Crystal record: Mo2PtS6 (P-3m1)

Mo2PtS6 was derived from Zr2PtS6 (P-3m1; itself made from ZrS2 by substitution) by replacing Zr by Mo.

Structure relaxed by r2SCAN+rVV10 in the program VASP. Also run on that structure: the hybrid HSE06 (VASP) and RPA@r2SCAN (VASP).

Computing times, on virtual CPUs of a shared Intel Xeon server
Method | k-points | One run
r2SCAN+rVV10 (VASP) | 10×10×2 | not given
revTPSS (VASP) | 10×10×2 | not given
HSE06 (VASP) | 10×10×2 | not given
RPA@r2SCAN (VASP) | n/a | not given
PBEsol+DMFT (w2dynamics) | 14×14×2 | 10 min on 8 CPUs
One run is the wall time to compute the 9-atom cell from scratch, at fixed geometry with those k-points, plus any analysis of its bands, orbitals and charges, which differs between methods. HSE06 (VASP) takes its exact exchange from every second k-point along each axis. The RPA's time for a cell covers about twenty starts of its program, on the primitive cell and several k-meshes, which count as one run. DMFT's k-points and times are for primitive cells, which can have fewer atoms, and one run covers its bands and all the iterations of its loop.

A machine-learned potential finds that this structure, once disturbed, distorts and gains at least 72 meV per atom. The formation energy's elemental references include the S8 molecule. The RPA's numerical error is about 5 meV per atom in a crystal with a clear gap and 15 in one without, or at times three times that, so it doesn't resolve smaller differences. HSE06 tends to make a metal's bands too wide and its moments too large, so a GGA is often nearer to measurement. The density of states is a broadened average over interpolated bands, and can be 20% or more from the value at the Fermi level itself.

Property | Method and value
Formation energy (eV/atom) | r2SCAN+rVV10 gives −0.634, RPA@r2SCAN gives −0.595
Volume per atom (Å³) | r2SCAN+rVV10 gives 18.47
Density of states at E_F (states/eV per atom) | r2SCAN+rVV10 gives 0.25, HSE06 gives 0.15

It has no band gap in r2SCAN+rVV10, and the states at the Fermi level are mainly Mo d and S p. It has none in HSE06 either. The tight-binding model GFN1-xTB has no result, as it relaxes the crystal to another structure. Dynamical mean-field theory (PBEsol+DMFT in w2dynamics; U = 3.2 eV and J = 0.53 eV on Mo d; a static U of 3 eV on S p) describes the paramagnet at 600 K. Such results depend on U and J, and some true Mott insulators stay metals. The paramagnet is a Fermi liquid. It has a mass enhancement of 1.1 and no large unscreened d moment.

The crystal is trigonal (P-3m1). Its primitive cell in fractional coordinates:
a, b, c = 3.353, 3.353, 17.075 Å; α, β, γ = 90°, 90°, 120°
S 0.6667 0.3333 0.2452
S 0.3333 0.6667 0.0787
S 0.6667 0.3333 0.5813
S 0.3333 0.6667 0.4187
S 0.6667 0.3333 0.9213
S 0.3333 0.6667 0.7548
Mo 0 0 0.3319
Mo 0 0 0.6681
Pt 0 0 0